Orthorhombic Ta2W3Re from first principles

This crystal was modelled from Ta2W3Mo (Cmm2; itself made from W by substitution) by replacing Mo by Re.

GPAW relaxed the cell in PBEsol, with GPAW's PBE PAW data sets, plane waves to 500 eV, Gaussian smearing of 0.1 eV. That geometry also served for LAK (VASP). A copy was also relaxed with the machine-learned potential MACE-MPA-0.

Computing times, on virtual CPUs of a shared server
Method | k-points | One run
PBEsol (GPAW) | 15×15×3 | 2.5 min on 4 CPUs
LAK (VASP) | 15×15×3 | not given
MACE-MPA-0 | n/a | under 1 s on 1 CPU
One run is the wall time to compute the 6-atom cell from scratch, at fixed geometry with those k-points, plus any analysis of its bands, orbitals and charges, which differs between methods.

The density of states is a broadened average over interpolated bands, and can be 20% or more from the value at the Fermi level itself.

Formation energy (eV/atom): PBEsol gives −0.038, MACE-MPA-0 gives −0.039
Volume per atom (Å³): PBEsol gives 16.08, MACE-MPA-0 gives 16.58
Bulk modulus (GPa): MACE-MPA-0 gives 320
Density of states at E_F (states/eV per atom): PBEsol gives 0.53, LAK gives 0.45

It has no band gap in PBEsol, and the states at the Fermi level are mainly W d, Ta d and Re d.

At 0 K, MACE-MPA-0 finds no imaginary vibration in a supercell of 24 atoms.

The crystal is orthorhombic (Cmm2). Its primitive cell in POSCAR format:
Ta2W3Re
1.0
1.5844 -2.2658 0
1.5844 2.2658 0
0 0 13.4382
Re Ta W
1 2 3
Direct
0.5 0.5 0.1617
0 0 0.3256
0.5 0.5 0.5028
0 0 0.0007
0 0 0.673
0.5 0.5 0.8363